Relaxed structures: AgInCuSn

Biaxial strain was applied to AgInCuSn in the (001) plane. Positive strain is tensile. Indices refer to the conventional cell of the ordered crystal (Pm). The atoms and the rest of the lattice relaxed, so that the only stress is the imposed one.

AgInCuSn (Pm), unstable to distortion according to a learned potential, relaxed in PBEsol (Quantum ESPRESSO) (doubtful):
{"group": "Pm", "cell": {"a": 5.441, "b": 4.196, "c": 6.696, "beta": 91.07}, "sites": [["Ag", "1a", 0.5301, 0, 0.7156], ["Ag", "1b", 0.2213, 0.5, 0.7932], ["Cu", "1a", 0.744, 0, 0.2151], ["Cu", "1b", 0.0105, 0.5, 0.2814], ["In", "1a", 0.2457, 0, 0.0963], ["In", "1b", 0.7468, 0.5, 0.9375], ["Sn", "1a", 0.9993, 0, 0.5651], ["Sn", "1b", 0.5023, 0.5, 0.3958]]}

AgInCuSn (Pm), unstable to distortion according to a learned potential, relaxed in LDA (CP2K):
{"group": "Pm", "cell": {"a": 5.426, "b": 4.155, "c": 6.683, "beta": 91.17}, "sites": [["Ag", "1a", 0.5311, 0, 0.7169], ["Ag", "1b", 0.2207, 0.5, 0.7928], ["Cu", "1a", 0.7443, 0, 0.2148], ["Cu", "1b", 0.0108, 0.5, 0.2807], ["In", "1a", 0.2464, 0, 0.0965], ["In", "1b", 0.7481, 0.5, 0.9384], ["Sn", "1a", 0.9972, 0, 0.5649], ["Sn", "1b", 0.5013, 0.5, 0.3949]]}

AgInCuSn (Pm), -2.4% biaxial strain in the (001) plane, relaxed in PBEsol (Quantum ESPRESSO) (doubtful):
{"group": "Pm", "cell": {"a": 5.31, "b": 4.095, "c": 6.972, "beta": 90.91}, "sites": [["Ag", "1a", 0.5327, 0, 0.7089], ["Ag", "1b", 0.2138, 0.5, 0.7996], ["Cu", "1a", 0.7457, 0, 0.2171], ["Cu", "1b", 0.0126, 0.5, 0.2782], ["In", "1a", 0.2509, 0, 0.093], ["In", "1b", 0.737, 0.5, 0.9466], ["Sn", "1a", 0.0052, 0, 0.5563], ["Sn", "1b", 0.502, 0.5, 0.4002]]}

AgInCuSn (Pm), -2.4% biaxial strain in the (001) plane, relaxed in LDA (CP2K):
{"group": "Pm", "cell": {"a": 5.297, "b": 4.056, "c": 6.95, "beta": 91.1}, "sites": [["Ag", "1a", 0.5325, 0, 0.7087], ["Ag", "1b", 0.2139, 0.5, 0.8012], ["Cu", "1a", 0.7462, 0, 0.2163], ["Cu", "1b", 0.0131, 0.5, 0.2778], ["In", "1a", 0.2514, 0, 0.0936], ["In", "1b", 0.738, 0.5, 0.9465], ["Sn", "1a", 0.0031, 0, 0.5571], ["Sn", "1b", 0.5019, 0.5, 0.3987]]}

AgInCuSn (Pm), -1.2% biaxial strain in the (001) plane, relaxed in PBEsol (Quantum ESPRESSO) (doubtful):
{"group": "Pm", "cell": {"a": 5.375, "b": 4.145, "c": 6.825, "beta": 90.74}, "sites": [["Ag", "1a", 0.5301, 0, 0.7107], ["Ag", "1b", 0.2178, 0.5, 0.7984], ["Cu", "1a", 0.7459, 0, 0.2168], ["Cu", "1b", 0.0115, 0.5, 0.2782], ["In", "1a", 0.2498, 0, 0.0952], ["In", "1b", 0.7408, 0.5, 0.9411], ["Sn", "1a", 0.0026, 0, 0.5619], ["Sn", "1b", 0.5017, 0.5, 0.3977]]}

AgInCuSn (Pm), -1.2% biaxial strain in the (001) plane, relaxed in LDA (CP2K):
{"group": "Pm", "cell": {"a": 5.362, "b": 4.106, "c": 6.808, "beta": 90.75}, "sites": [["Ag", "1a", 0.5302, 0, 0.7104], ["Ag", "1b", 0.2172, 0.5, 0.8], ["Cu", "1a", 0.7466, 0, 0.2173], ["Cu", "1b", 0.0121, 0.5, 0.2764], ["In", "1a", 0.251, 0, 0.0957], ["In", "1b", 0.7407, 0.5, 0.9415], ["Sn", "1a", 0.0014, 0, 0.5621], ["Sn", "1b", 0.5007, 0.5, 0.3966]]}

AgInCuSn (Pm), +1.2% biaxial strain in the (001) plane, relaxed in PBEsol (Quantum ESPRESSO) (doubtful):
{"group": "Pm", "cell": {"a": 5.506, "b": 4.246, "c": 6.578, "beta": 90.91}, "sites": [["Ag", "1a", 0.5295, 0, 0.7183], ["Ag", "1b", 0.2234, 0.5, 0.7911], ["Cu", "1a", 0.7428, 0, 0.215], ["Cu", "1b", 0.0106, 0.5, 0.2816], ["In", "1a", 0.2434, 0, 0.0979], ["In", "1b", 0.7493, 0.5, 0.9341], ["Sn", "1a", 0.998, 0, 0.5679], ["Sn", "1b", 0.503, 0.5, 0.3942]]}

AgInCuSn (Pm), +1.2% biaxial strain in the (001) plane, relaxed in LDA (CP2K):
{"group": "Pm", "cell": {"a": 5.493, "b": 4.205, "c": 6.567, "beta": 91.03}, "sites": [["Ag", "1a", 0.5305, 0, 0.7205], ["Ag", "1b", 0.2224, 0.5, 0.7898], ["Cu", "1a", 0.7434, 0, 0.2146], ["Cu", "1b", 0.0111, 0.5, 0.2809], ["In", "1a", 0.2443, 0, 0.098], ["In", "1b", 0.7508, 0.5, 0.9354], ["Sn", "1a", 0.9954, 0, 0.5674], ["Sn", "1b", 0.5022, 0.5, 0.3935]]}

AgInCuSn (Pm), +2.4% biaxial strain in the (001) plane, relaxed in PBEsol (Quantum ESPRESSO) (doubtful):
{"group": "Pm", "cell": {"a": 5.571, "b": 4.296, "c": 6.478, "beta": 90.72}, "sites": [["Ag", "1a", 0.5289, 0, 0.721], ["Ag", "1b", 0.2251, 0.5, 0.7903], ["Cu", "1a", 0.7421, 0, 0.2143], ["Cu", "1b", 0.0108, 0.5, 0.281], ["In", "1a", 0.241, 0, 0.0999], ["In", "1b", 0.7507, 0.5, 0.9307], ["Sn", "1a", 0.9972, 0, 0.5703], ["Sn", "1b", 0.5043, 0.5, 0.3924]]}

AgInCuSn (Pm), +2.4% biaxial strain in the (001) plane, relaxed in LDA (CP2K):
{"group": "Pm", "cell": {"a": 5.558, "b": 4.255, "c": 6.463, "beta": 90.85}, "sites": [["Ag", "1a", 0.5301, 0, 0.7244], ["Ag", "1b", 0.2241, 0.5, 0.7871], ["Cu", "1a", 0.7422, 0, 0.214], ["Cu", "1b", 0.0115, 0.5, 0.2812], ["In", "1a", 0.2417, 0, 0.0997], ["In", "1b", 0.753, 0.5, 0.9324], ["Sn", "1a", 0.994, 0, 0.5695], ["Sn", "1b", 0.5034, 0.5, 0.3916]]}

AgInCuSn (Pm), +2.4% biaxial strain in the (001) plane, other dimensions held, relaxed in PBEsol (Quantum ESPRESSO) (doubtful):
{"group": "Pm", "cell": {"a": 5.571, "b": 4.296, "c": 6.699, "beta": 91.07}, "sites": [["Ag", "1a", 0.5307, 0, 0.7269], ["Ag", "1b", 0.2242, 0.5, 0.782], ["Cu", "1a", 0.7443, 0, 0.2141], ["Cu", "1b", 0.0086, 0.5, 0.2842], ["In", "1a", 0.2417, 0, 0.0967], ["In", "1b", 0.7541, 0.5, 0.9361], ["Sn", "1a", 0.9931, 0, 0.5663], ["Sn", "1b", 0.5032, 0.5, 0.3937]]}

AgInCuSn (Pm), +2.4% biaxial strain in the (001) plane, other dimensions held, relaxed in LDA (CP2K) (doubtful: this method may have relaxed the cell to another structure than the given one):
{"group": "Pm", "cell": {"a": 5.558, "b": 4.255, "c": 6.683, "beta": 91.18}, "sites": [["Ag", "1a", 0.5316, 0, 0.7907], ["Ag", "1b", 0.2311, 0.5, 0.7144], ["Cu", "1a", 0.7398, 0, 0.1985], ["Cu", "1b", 0.0066, 0.5, 0.308], ["In", "1a", 0.2261, 0, 0.1069], ["In", "1b", 0.8027, 0.5, 0.9371], ["Sn", "1a", 0.9511, 0, 0.5682], ["Sn", "1b", 0.5109, 0.5, 0.3762]]}
